Relaxed structures: Na2AgPbCl6

One point defect at a time was put into Na2AgPbCl6: Ag-on-Na antisite (site 2 of 2); Cl vacancy (site 1 of 2); Cl vacancy (site 2 of 2). The perfect cell has 30 atoms. Its lattice was held, and the atoms relaxed.

Na2AgPbCl6 (R3), relaxed in r2SCAN+rVV10:
{"group": "R3", "cell": {"a": 6.868, "c": 18.743}, "sites": [["Ag", "3a", 0, 0, 0.6964], ["Cl", "9b", 0.031, 0.3411, 0.7691], ["Cl", "9b", 0.042, 0.6842, 0.2737], ["Na", "3a", 0, 0, 0.0017], ["Na", "3a", 0, 0, 0.5009], ["Pb", "3a", 0, 0, 0.1966]]}

A neutral Ag-on-Na antisite (site 2 of 2) in Na2AgPbCl6 (R3), 30-atom cell, relaxed in r2SCAN:
30
Lattice="-6.9323 0 0 -3.4661 6.0035 0 0 0 -18.8507" pbc="T T T"
Cl -5.782 2.273 -17.733
Cl -9.005 3.871 -17.733
Cl -6.01 5.864 -17.733
Pb -3.466 2.001 -16.271
Na -6.932 4.002 -15.716
Cl -4.688 0.208 -14.503
Cl -1.302 1.839 -14.503
Cl -4.408 3.956 -14.503
Ag 0 0 -13.116
Na -3.466 2.001 -12.576
Cl -5.985 1.828 -11.42
Cl -9.289 4.269 -11.42
Cl -5.523 5.91 -11.42
Pb -6.932 4.002 -10.018
Ag 0 0 -9.299
Cl -8.126 2.134 -8.228
Cl -4.717 3.902 -8.228
Cl -7.953 5.971 -8.228
Ag -3.466 2.001 -6.864
Na -6.932 4.002 -6.313
Cl -2.328 0.267 -5.181
Cl -5.537 1.883 -5.181
Cl -2.533 3.854 -5.181
Pb 0 0 -3.726
Na -3.466 2.001 -3.156
Cl -7.875 1.949 -1.951
Cl -4.683 4.212 -1.951
Cl -8.239 5.846 -1.951
Ag -6.932 4.002 -0.573
Na 0 0 -0.026

A neutral Ag-on-Na antisite (site 2 of 2) in Na2AgPbCl6 (R3), 30-atom cell, relaxed in PBEsol:
30
Lattice="-6.9059 0 0 -3.453 5.9807 0 0 0 -18.6599" pbc="T T T"
Cl -5.742 2.308 -17.578
Cl -8.942 3.819 -17.578
Cl -6.034 5.834 -17.578
Pb -3.453 1.994 -16.104
Na -6.906 3.987 -15.517
Cl -4.711 0.236 -14.347
Cl -1.302 1.783 -14.347
Cl -4.346 3.962 -14.347
Ag 0 0 -12.977
Na -3.453 1.994 -12.399
Cl -6.007 1.8 -11.294
Cl -9.25 4.302 -11.294
Cl -5.461 5.859 -11.294
Pb -6.906 3.987 -9.892
Ag 0 0 -9.213
Cl -8.101 2.086 -8.149
Cl -4.662 3.902 -8.149
Cl -7.955 5.973 -8.149
Ag -3.453 1.994 -6.821
Na -6.906 3.987 -6.212
Cl -2.309 0.309 -5.162
Cl -5.484 1.845 -5.162
Cl -2.566 3.826 -5.162
Pb 0 0 -3.709
Na -3.453 1.994 -3.088
Cl -7.794 1.963 -1.945
Cl -4.709 4.23 -1.945
Cl -8.215 5.768 -1.945
Ag -6.906 3.987 -0.57
Na 0 0 -0.002

A neutral Ag-on-Na antisite (site 2 of 2) in Na2AgPbCl6 (R3), 30-atom cell, relaxed in r2SCAN+rVV10:
30
Lattice="-6.8676 0 0 -3.4338 5.9475 0 0 0 -18.7431" pbc="T T T"
Cl -5.74 2.234 -17.63
Cl -8.93 3.854 -17.63
Cl -5.933 5.807 -17.63
Pb -3.434 1.983 -16.175
Na -6.868 3.965 -15.642
Cl -4.637 0.184 -14.415
Cl -1.275 1.84 -14.415
Cl -4.39 3.923 -14.415
Ag 0 0 -13.04
Na -3.434 1.983 -12.526
Cl -5.898 1.804 -11.348
Cl -9.224 4.206 -11.348
Cl -5.481 5.885 -11.348
Pb -6.868 3.965 -9.953
Ag 0 0 -9.295
Cl -8.046 2.099 -8.167
Cl -4.662 3.877 -8.167
Cl -7.894 5.919 -8.167
Ag -3.434 1.983 -6.821
Na -6.868 3.965 -6.296
Cl -2.319 0.247 -5.149
Cl -5.494 1.885 -5.149
Cl -2.489 3.816 -5.149
Pb 0 0 -3.702
Na -3.434 1.983 -3.152
Cl -7.826 1.933 -1.933
Cl -4.629 4.151 -1.933
Cl -8.148 5.811 -1.933
Ag -6.868 3.965 -0.57
Na 0 0 -0.038

A neutral Cl vacancy (site 1 of 2) in Na2AgPbCl6 (R3), 30-atom cell, relaxed in r2SCAN:
29
Lattice="-6.9323 0 0 -3.4661 6.0035 0 0 0 -18.8507" pbc="T T T"
Cl -8.925 3.831 -17.779
Cl -5.734 2.191 -17.704
Cl -5.963 5.818 -17.745
Pb -3.406 1.952 -16.301
Na -6.875 3.931 -15.755
Cl -4.545 0.131 -14.55
Cl -1.247 1.79 -14.497
Cl -4.386 3.913 -14.54
Ag -10.357 5.967 -13.204
Na -3.499 1.936 -12.674
Cl -9.337 4.168 -11.529
Cl -5.95 1.756 -11.415
Cl -5.632 5.97 -11.232
Pb -6.942 4.007 -10.066
Na -3.377 5.794 -9.582
Cl -4.79 3.871 -8.167
Cl -7.979 5.946 -8.145
Ag -3.693 2.028 -6.767
Na -6.901 4.254 -6.131
Cl -2.299 0.487 -5.276
Cl -2.535 3.898 -5.285
Cl -5.706 2.132 -4.962
Pb -6.944 0.032 -3.683
Na -3.47 2.064 -3.146
Cl -8.213 5.877 -1.986
Cl -7.928 1.934 -1.886
Cl -4.693 4.192 -1.878
Ag -6.906 3.982 -0.571
Na -10.35 5.972 -0.023

A neutral Cl vacancy (site 1 of 2) in Na2AgPbCl6 (R3), 30-atom cell, relaxed in PBEsol:
29
Lattice="-6.9059 0 0 -3.453 5.9807 0 0 0 -18.6599" pbc="T T T"
Na -10.305 5.944 -18.652
Cl -5.693 2.227 -17.557
Cl -8.86 3.783 -17.629
Cl -5.976 5.793 -17.589
Pb -3.388 1.948 -16.137
Na -6.845 3.922 -15.562
Cl -4.571 0.161 -14.402
Cl -4.326 3.933 -14.391
Cl -1.245 1.745 -14.341
Ag -10.319 5.953 -13.056
Na -3.507 1.944 -12.527
Cl -9.295 4.202 -11.422
Cl -5.991 1.756 -11.303
Cl -5.585 5.944 -11.136
Pb -6.92 4.018 -9.971
Na -3.374 5.772 -9.428
Cl -4.802 3.794 -8.091
Cl -7.9 5.942 -8.06
Ag -3.699 2.011 -6.69
Na -6.872 4.237 -6.014
Cl -2.248 0.524 -5.268
Cl -2.571 3.882 -5.284
Cl -5.658 2.097 -4.901
Pb -0.015 0.015 -3.655
Na -3.45 2.038 -3.075
Cl -8.182 5.778 -1.988
Cl -7.851 1.926 -1.876
Cl -4.714 4.194 -1.872
Ag -6.874 3.958 -0.566

A neutral Cl vacancy (site 1 of 2) in Na2AgPbCl6 (R3), 30-atom cell, relaxed in r2SCAN+rVV10:
29
Lattice="-6.8676 0 0 -3.4338 5.9475 0 0 0 -18.7431" pbc="T T T"
Cl -8.858 3.805 -17.672
Cl -5.698 2.156 -17.608
Cl -5.885 5.759 -17.634
Pb -3.382 1.932 -16.201
Na -6.822 3.89 -15.678
Cl -4.515 0.104 -14.459
Cl -1.237 1.792 -14.401
Cl -4.379 3.874 -14.444
Ag -3.411 5.905 -13.115
Na -3.474 1.908 -12.611
Cl -5.893 1.745 -11.352
Cl -2.411 4.112 -11.444
Cl -5.614 5.911 -11.162
Pb -6.909 3.949 -9.983
Na -3.37 5.776 -9.525
Cl -4.73 3.865 -8.117
Cl -7.925 5.918 -8.096
Ag -3.627 2.021 -6.745
Na -6.815 4.212 -6.131
Cl -2.247 0.475 -5.264
Cl -2.474 3.862 -5.261
Cl -5.636 2.129 -4.933
Pb -6.86 0.026 -3.661
Na -3.419 2.041 -3.158
Cl -8.102 5.835 -1.964
Cl -7.867 1.911 -1.872
Cl -4.624 4.129 -1.865
Ag -6.836 3.941 -0.567
Na -10.252 5.909 -0.038

A neutral Cl vacancy (site 2 of 2) in Na2AgPbCl6 (R3), 30-atom cell, relaxed in r2SCAN:
29
Lattice="-6.9323 0 0 -3.4661 6.0035 0 0 0 -18.8507" pbc="T T T"
Cl -5.797 2.338 -17.764
Cl -8.945 3.996 -17.738
Cl -5.852 5.942 -17.632
Pb -3.412 2.11 -16.261
Na -6.847 4.092 -15.746
Cl -4.692 0.188 -14.508
Cl -1.31 2.185 -14.337
Cl -4.435 3.998 -14.296
Ag -6.934 0.13 -13.204
Na -3.495 1.829 -12.675
Cl -5.375 5.969 -11.367
Cl -5.763 1.553 -11.262
Pb -6.934 3.982 -10.143
Na -0.085 0.11 -9.17
Cl -4.919 3.847 -8.423
Cl -1.329 2.265 -8.244
Cl -7.925 5.869 -8.234
Ag -3.524 1.916 -6.89
Na -7.012 3.941 -6.33
Cl -5.584 1.775 -5.243
Cl -2.676 3.782 -5.25
Cl -2.34 0.13 -5.116
Pb -3.493 5.936 -3.716
Na -3.484 1.935 -3.18
Cl -7.873 1.902 -2.014
Cl -8.211 5.754 -1.966
Cl -4.691 4.171 -1.942
Ag -6.901 4.036 -0.544
Na -6.896 0.058 -0.039

A neutral Cl vacancy (site 2 of 2) in Na2AgPbCl6 (R3), 30-atom cell, relaxed in PBEsol:
29
Lattice="-6.9059 0 0 -3.453 5.9807 0 0 0 -18.6599" pbc="T T T"
Cl -5.762 2.366 -17.597
Cl -8.9 3.938 -17.577
Cl -5.9 5.919 -17.493
Pb -3.408 2.103 -16.099
Na -6.824 4.084 -15.563
Cl -4.717 0.218 -14.365
Cl -1.312 2.138 -14.203
Cl -4.359 4.012 -14.169
Ag -6.909 0.141 -13.064
Na -3.479 1.821 -12.525
Cl -5.323 5.899 -11.278
Cl -5.784 1.55 -11.165
Pb -6.884 3.965 -10.023
Na -0.085 0.115 -9.017
Cl -4.886 3.802 -8.311
Cl -1.372 2.293 -8.189
Cl -7.848 5.875 -8.169
Ag -3.503 1.901 -6.814
Na -6.987 3.925 -6.227
Cl -5.539 1.735 -5.223
Cl -2.699 3.756 -5.217
Cl -2.319 0.168 -5.088
Pb -3.475 5.91 -3.68
Na -3.465 1.925 -3.11
Cl -7.798 1.918 -1.989
Cl -4.705 4.175 -1.918
Cl -8.18 5.688 -1.943
Ag -6.878 4.016 -0.54
Na -6.88 0.056 -0.015

A neutral Cl vacancy (site 2 of 2) in Na2AgPbCl6 (R3), 30-atom cell, relaxed in r2SCAN+rVV10:
29
Lattice="-6.8676 0 0 -3.4338 5.9475 0 0 0 -18.7431" pbc="T T T"
Cl -5.739 2.287 -17.64
Cl -8.865 3.974 -17.622
Cl -5.778 5.88 -17.538
Pb -3.37 2.084 -16.147
Na -6.773 4.05 -15.666
Cl -4.622 0.168 -14.396
Cl -1.267 2.193 -14.214
Cl -4.412 3.963 -14.197
Ag -6.855 0.121 -13.104
Na -3.447 1.847 -12.583
Cl -5.337 5.931 -11.286
Cl -5.685 1.517 -11.174
Pb -6.92 3.934 -10.135
Na -0.099 0.08 -9.115
Cl -4.898 3.786 -8.405
Cl -1.326 2.227 -8.209
Cl -7.871 5.795 -8.194
Ag -3.511 1.906 -6.872
Na -6.946 3.906 -6.324
Cl -5.544 1.781 -5.219
Cl -2.643 3.764 -5.233
Cl -2.327 0.13 -5.103
Pb -3.46 5.889 -3.696
Na -3.45 1.927 -3.185
Cl -7.812 1.907 -1.995
Cl -8.124 5.722 -1.962
Cl -4.635 4.119 -1.929
Ag -6.831 3.997 -0.532
Na -6.822 0.056 -0.059
